Relaxed structures: TaWSi4

The outermost plane of Si on both faces of a (010) film of TaWSi4 was replaced by Al, Ge or As. The film has 12 atoms in its cell. They relaxed, at the in-plane lattice that an earlier step gave it.

A (010) film of TaWSi4, about 8 Å thick ({001} on the underlying tetragonal axes), relaxed in PBEsol:
12
Lattice="4.5659 0 0 0 4.5685 0 0 0 19.6364" pbc="T T F"
Si 0 0 6.635
Si 2.283 2.284 6.63
Ta 2.283 0 7.744
W 0 2.284 7.945
Si 0 0 9.177
Si 2.283 2.284 9.19
Si 2.283 0 10.447
Si 0 2.284 10.459
W 0 0 11.691
Ta 2.283 2.284 11.892
Si 2.283 0 13.006
Si 0 2.284 13.001

A (010) film of TaWSi4, about 8 Å thick ({001} on the underlying tetragonal axes), relaxed in r2SCAN:
12
Lattice="4.5659 0 0 0 4.5685 0 0 0 19.6364" pbc="T T F"
Si 0 0 6.642
Si 2.283 2.284 6.635
Ta 2.283 0 7.739
W 0 2.284 7.947
Si 0 0 9.178
Si 2.283 2.284 9.191
Si 2.283 0 10.445
Si 0 2.284 10.458
W 0 0 11.689
Ta 2.283 2.284 11.897
Si 2.283 0 13.002
Si 0 2.284 12.994

A (010) film of TaWSi4, about 8 Å thick ({001} on the underlying tetragonal axes), with Al for the outermost Si, relaxed in PBEsol:
12
Lattice="4.5659 0 0 0 4.5685 0 0 0 19.3766" pbc="T T F"
Al 0 0 6.345
Al 2.283 2.284 6.346
Ta 2.283 0 7.715
W 0 2.284 7.775
Si 0 0 9.009
Si 2.283 2.284 9.009
Si 2.283 0 10.368
Si 0 2.284 10.367
W 0 0 11.602
Ta 2.283 2.284 11.661
Al 2.283 0 13.031
Al 0 2.284 13.031

A (010) film of TaWSi4, about 8 Å thick ({001} on the underlying tetragonal axes), with Ge for the outermost Si, relaxed in PBEsol:
12
Lattice="4.5659 0 0 0 4.5685 0 0 0 19.3766" pbc="T T F"
Ge 2.283 2.284 6.343
Ge 0 0 6.354
Ta 2.283 0 7.633
W 0 2.284 7.82
Si 0 0 9.029
Si 2.283 2.284 9.035
Si 2.283 0 10.342
Si 0 2.284 10.348
W 0 0 11.557
Ta 2.283 2.284 11.743
Ge 2.283 0 13.033
Ge 0 2.284 13.023

A (010) film of TaWSi4, about 8 Å thick ({001} on the underlying tetragonal axes), with As for the outermost Si, relaxed in PBEsol:
12
Lattice="4.5659 0 0 0 4.5685 0 0 0 19.3766" pbc="T T F"
As 0 0 6.264
As 2.283 2.284 6.281
Ta 2.283 0 7.616
W 0 2.284 7.796
Si 0 0 9.039
Si 2.283 2.284 9.053
Si 2.283 0 10.324
Si 0 2.284 10.338
W 0 0 11.581
Ta 2.283 2.284 11.76
As 2.283 0 13.096
As 0 2.284 13.113

A (010) film of TaWSi4, about 8 Å thick ({001} on the underlying tetragonal axes), with As for the outermost Si, relaxed in r2SCAN:
12
Lattice="4.5659 0 0 0 4.5685 0 0 0 19.3766" pbc="T T F"
As 0 0 6.253
As 2.283 2.284 6.275
Ta 2.283 0 7.61
W 0 2.284 7.8
Si 0 0 9.044
Si 2.283 2.284 9.056
Si 2.283 0 10.32
Si 0 2.284 10.333
W 0 0 11.577
Ta 2.283 2.284 11.766
As 2.283 0 13.101
As 0 2.284 13.123
